Computed properties of OsNi6Cu (P4/mmm)

This crystal was modelled from RuNi6Cu (P4/mmm) by replacing Ru by Os.

r2SCAN: meta-GGA DFT (our DFT code), gave the structure
HSE06: hybrid DFT (our DFT code), relaxed for itself
PBEsol: plane-wave DFT (our DFT code), relaxed for itself
MACE-MPA-0: machine-learned potential, relaxed for itself

Computing times, on virtual CPUs of a shared AMD EPYC server
Method | k-points | One run
r2SCAN (our DFT code) | 11×11×6 | 59 s on 1 CPU
PBEsol (our DFT code) | 11×11×6 | 38 s on 1 CPU
OFR2 (VASP) | 11×11×6 | not given
r2SCAN+rVV10 (our DFT code) | 11×11×6 | 35 s on 1 CPU
HSE06 (our DFT code) | 9×9×5 | 38 s on 6 CPUs
HSE12 (our DFT code) | 9×9×5 | 76 s on 6 CPUs
MACE-MPA-0 | n/a | under 1 s on 1 CPU
PBEsol+DMFT (w2dynamics) | 12×12×6 | not given
One run is the wall time to compute the 8-atom cell from scratch, at fixed geometry with those k-points, plus any analysis of its bands, orbitals and charges, which differs between methods. DMFT's k-points and times are for primitive cells, which can have fewer atoms, and one run covers its bands and all the iterations of its loop.

The properties listed below are for a state with no moment on Ni. HSE06 tends to make a metal's bands too wide and its moments too large, so a GGA is often nearer to measurement. The density of states is a broadened average over interpolated bands, and can be 20% or more from the value at the Fermi level itself. A review of the runs doubts the formation energy from r2SCAN (our DFT code), r2SCAN+rVV10 (our DFT code), HSE06 (our DFT code) and HSE12 (our DFT code), as a missing or small moment may come from starting with too little spin, or none.

Formation energy (eV/atom): r2SCAN gives 0.106, HSE06 gives 0.264, PBEsol gives 0.054, MACE-MPA-0 gives 0.064
Volume per atom (Å³): r2SCAN gives 10.98, HSE06 gives 11.02, PBEsol gives 10.90, MACE-MPA-0 gives 11.49
Bulk modulus (GPa): r2SCAN gives 241, PBEsol gives 246, MACE-MPA-0 gives 210
Density of states at E_F (states/eV per atom): r2SCAN gives 1.16, HSE06 gives 0.59, PBEsol gives 1.24
Shear modulus (GPa): r2SCAN gives 105, PBEsol gives 109, MACE-MPA-0 gives 98
Debye temperature from elasticity (K): r2SCAN gives 454, PBEsol gives 462, MACE-MPA-0 gives 440
Highest phonon at Γ (cm⁻¹): PBEsol gives 293, MACE-MPA-0 gives 241

It has no band gap in r2SCAN, and the states at the Fermi level are mainly Ni d. It has none in HSE06 or HSE12 either. Dynamical mean-field theory (PBEsol+DMFT in w2dynamics; U = 8.5 eV and J = 0.93 eV on Ni d) describes the paramagnet at 600 K. Such results depend on U and J. The paramagnet is a Fermi liquid. It has a mass enhancement of 1.5 and no large unscreened d moment.

At 0 K, PBEsol finds no imaginary vibration at the zone centre. In r2SCAN it is unstable against its elements.

The crystal is tetragonal (P4/mmm). Its primitive cell in extended XYZ format, in Å:
8
Lattice="3.5451 0 0 0 3.5451 0 0 0 6.9921" pbc="T T T"
Ni 0 0 0
Ni 0 0 3.496
Ni 0 1.773 1.751
Ni 0 1.773 5.241
Ni 1.773 0 1.751
Ni 1.773 0 5.241
Cu 1.773 1.773 3.496
Os 1.773 1.773 0